Relaxed structures: MnVPSb

In MnVPSb at 2 GPa, every V atom was replaced by Ti, Nb or Ta. Each began in the structure of MnVPSb, and the atoms and the lattice relaxed at 2 GPa within its symmetry.

MnTiPSb (P3m1), at 2 GPa, spin-polarized, relaxed in PBEsol (VASP):
{"group": "P3m1", "cell": {"a": 3.447, "c": 6.343}, "sites": [["Mn", "1a", 0, 0, 0.4619], ["P", "1b", "1/3", "2/3", 0.27], ["Sb", "1c", "2/3", "1/3", 0.7295], ["Ti", "1a", 0, 0, 0.0387]]}

MnNbPSb (P3m1), at 2 GPa, spin-polarized, relaxed in PBEsol (VASP):
{"group": "P3m1", "cell": {"a": 3.32, "c": 6.751}, "sites": [["Mn", "1a", 0, 0, 0.4627], ["Nb", "1a", 0, 0, 0.0372], ["P", "1b", "1/3", "2/3", 0.2748], ["Sb", "1c", "2/3", "1/3", 0.7253]]}

MnTaPSb (P3m1), at 2 GPa, spin-polarized, relaxed in PBEsol (VASP):
{"group": "P3m1", "cell": {"a": 3.314, "c": 6.752}, "sites": [["Mn", "1a", 0, 0, 0.4625], ["P", "1b", "1/3", "2/3", 0.2745], ["Sb", "1c", "2/3", "1/3", 0.7248], ["Ta", "1a", 0, 0, 0.0382]]}
